Relaxed structures: MoGeSi

Films of MoGeSi with (110) faces were cut to different thicknesses. Each has the bulk's composition, and bare surfaces. The in-plane lattice was held at the bulk's, and all atoms relaxed.

The (110) surface of MoGeSi (I4mm), 4.6 Å film, relaxed in LDA (VASP):
6
Lattice="4.5689 0 0 -2.2844 3.9849 0 0 0 15.2803" pbc="T T F"
Ge 0 1.298 6.369
Mo 2.284 0 6.623
Si 2.284 2.687 6.572
Mo 0 0 8.657
Si 0 2.687 8.708
Ge 2.284 1.298 8.911

The (110) surface of MoGeSi (I4mm), 6.8 Å film, relaxed in LDA (VASP):
9
Lattice="4.5689 0 0 -2.2844 3.9849 0 0 0 17.5605" pbc="T T F"
Ge 0 1.297 6.371
Si 2.284 2.687 6.562
Mo 0 3.96 6.632
Mo 0 0.024 8.78
Ge 2.284 1.323 8.78
Si 0 2.688 8.78
Mo 0 3.96 10.929
Si 2.284 2.687 10.999
Ge 0 1.297 11.189

The (110) surface of MoGeSi (I4mm), 9.1 Å film, relaxed in LDA (VASP):
12
Lattice="4.5689 0 0 -2.2844 3.9849 0 0 0 19.8408" pbc="T T F"
Ge 0 1.278 6.391
Si 2.284 2.705 6.535
Mo 0 3.962 6.61
Ge 2.284 1.325 8.77
Si 0 2.69 8.752
Mo 2.284 3.979 8.798
Mo 0 3.979 11.042
Ge 0 1.325 11.071
Si 2.284 2.69 11.089
Mo 2.284 3.962 13.231
Si 0 2.705 13.306
Ge 2.284 1.278 13.449

The (110) surface of MoGeSi (I4mm), 11.4 Å film, relaxed in LDA (VASP):
15
Lattice="4.5689 0 0 -2.2844 3.9849 0 0 0 22.121" pbc="T T F"
Ge 0 1.276 6.391
Si 2.284 2.699 6.542
Mo 0 3.96 6.605
Si 0 2.692 8.743
Ge 2.284 1.316 8.772
Mo 2.284 3.976 8.803
Ge 0 1.337 11.061
Si 2.284 2.701 11.061
Mo 0 3.972 11.061
Ge 2.284 1.316 13.349
Mo 2.284 3.976 13.318
Si 0 2.692 13.378
Mo 0 3.96 15.516
Si 2.284 2.699 15.579
Ge 0 1.276 15.73
